Relaxed structures: SnPtSSe3

One point defect at a time was put into SnPtSSe3: Sn-on-Se antisite (site 3 of 3); Pt vacancy; Li interstitial. The perfect cell has 24 atoms. Its lattice was held, and the atoms relaxed.

A neutral Sn-on-Se antisite (site 3 of 3) in SnPtSSe3 (P3m1), 24-atom cell, relaxed in PBE+D3(BJ) (VASP):
{"group": "P3m1", "cell": {"a": 7.541, "c": 10.666}, "sites": [["Pt", "1b", "1/3", "2/3", 0.4986], ["Pt", "3d", 0.3408, 0.1704, 0.4983], ["S", "1a", 0, 0, 0.1431], ["S", "3d", 0.5011, 0.0022, 0.1449], ["Se", "1c", "2/3", "1/3", 0.3537], ["Se", "1c", "2/3", "1/3", 0.8555], ["Se", "3d", 0.164, 0.328, 0.8505], ["Se", "3d", 0.1646, 0.3291, 0.3826], ["Se", "3d", 0.5013, 0.0026, 0.6165], ["Sn", "1a", 0, 0, 0.6401], ["Sn", "1b", "1/3", "2/3", 0.0101], ["Sn", "3d", 0.3336, 0.1668, 0.0068]]}

A neutral Pt vacancy in SnPtSSe3 (P3m1), 24-atom cell, relaxed in PBE+D3(BJ) (VASP):
{"group": "P3", "cell": {"a": 7.541, "c": 10.666}, "sites": [["Pt", "3d", 0.3334, 0.2029, 0.4987], ["S", "1a", 0, 0, 0.1515], ["S", "3d", 0.0024, 0.5039, 0.1472], ["Se", "1a", 0, 0, 0.6215], ["Se", "1c", "2/3", "1/3", 0.376], ["Se", "1c", "2/3", "1/3", 0.851], ["Se", "3d", 0.0168, 0.4725, 0.6021], ["Se", "3d", 0.1395, 0.3504, 0.396], ["Se", "3d", 0.165, 0.8291, 0.8565], ["Sn", "1b", "1/3", "2/3", 0.01], ["Sn", "3d", 0.3331, 0.1647, 0.009]]}

A neutral Li interstitial in SnPtSSe3 (P3m1), 24-atom cell, relaxed in PBE+D3(BJ) (VASP):
{"group": "P3m1", "cell": {"a": 7.541, "c": 10.666}, "sites": [["Li", "1a", 0, 0, 0.2487], ["Pt", "1a", 0, 0, 0.4999], ["Pt", "3d", 0.0019, 0.5009, 0.4977], ["S", "1c", "2/3", "1/3", 0.1414], ["S", "3d", 0.1646, 0.3292, 0.1357], ["Se", "1b", "1/3", "2/3", 0.3755], ["Se", "1b", "1/3", "2/3", 0.8542], ["Se", "1c", "2/3", "1/3", 0.6174], ["Se", "3d", 0.1677, 0.3353, 0.618], ["Se", "3d", 0.3378, 0.1689, 0.3791], ["Se", "3d", 0.3449, 0.1725, 0.844], ["Sn", "1a", 0, 0, 0.9767], ["Sn", "3d", 0.5013, 0.0025, 0.0031]]}
